Relaxed structures: Ga2AlSb3

In Ga2AlSb3, every Sb atom was replaced by N, P or As. Each began in the structure of Ga2AlSb3, and the atoms and the lattice relaxed within its symmetry.

Ga2AlSb3 (Imm2), relaxed in PBE:
{"group": "Imm2", "cell": {"a": 4.403, "b": 13.19, "c": 6.207}, "sites": [["Al", "2b", 0, 0.5, 0.9994], ["Ga", "4d", 0, 0.1669, 0], ["Sb", "2a", 0, 0, 0.2496], ["Sb", "4d", 0, 0.3332, 0.2505]]}

Ga2AlP3 (Imm2), relaxed in PBE:
{"group": "Imm2", "cell": {"a": 3.897, "b": 11.684, "c": 5.503}, "sites": [["Al", "2b", 0, 0.5, 0.9995], ["Ga", "4d", 0, 0.1668, 0.0001], ["P", "2a", 0, 0, 0.251], ["P", "4d", 0, 0.3336, 0.2497]]}
